Sr2SbTaO6 (I4/m)

Sr2SbTaO6 was built from Ca2BiTaO6 (I4/m; itself made from SrRuO3 by substitution) by replacing Bi by Sb, then replacing Ca by Sr.

How was it computed?
The geometry is from PBE (our DFT code, 420 eV cutoff) under symmetry constraints. Single-point runs followed with the hybrid HSE06@PBE (GPAW). Values from the machine-learned potential SevenNet-0 follow a separate relaxation.

Computing times, on virtual CPUs of a shared Intel Xeon (Granite Rapids) server
Method | k-points | One run
PBE (our DFT code) | 6×6×6 | 33 s on 1 CPU
r2SCAN (our DFT code) | 6×6×6 | 5.8 min on 1 CPU
HSE06@PBE (GPAW) | 3×3×3 | not given
SevenNet-0 | n/a | under 1 s on 1 CPU
One run is the wall time to compute the 10-atom cell from scratch, at fixed geometry with those k-points, plus any analysis of its bands, orbitals and charges, which differs between methods.

A machine-learned potential finds that this structure, once disturbed, distorts and gains at least 47 meV per atom. The HSE06@PBE k-mesh misses a band edge, which was reached by a step of 0.42 eV along the PBE bands.

Where are the atoms?
The crystal is tetragonal (I4/m). Its primitive cell in POSCAR format:
Sr2SbTaO6
1.0
-2.9375 2.9375 4.2633
2.9375 -2.9375 4.2633
2.9375 2.9375 -4.2633
O Sr Ta Sb
6 2 1 1
Direct
0.3 0.8368 0.1368
0.8368 0.7 0.5367
0.1632 0.3 0.4633
0.7 0.1632 0.8632
0.2349 0.2349 0
0.7651 0.7651 0
0.75 0.25 0.5
0.25 0.75 0.5
0 0 0
0.5 0.5 0

What does the calculation predict?
Property | Method and value
Band gap (eV) | PBE gives 1.89, HSE06@PBE gives 2.98
Formation energy (eV/atom) | PBE gives −2.489, SevenNet-0 gives −2.538
Volume per atom (Å³) | PBE gives 14.72, SevenNet-0 gives 14.75
Harmonic-mean electron mass (m_e) | PBE gives 0.516
Harmonic-mean hole mass (m_e) | PBE gives 0.38
Highest TO phonon at Γ (cm⁻¹) | PBE gives 737, SevenNet-0 gives 719

In PBE the gap is direct.

What is known of its stability?
At 0 K, PBE finds it unstable, with imaginary vibration at the zone centre (down to 127i cm⁻¹).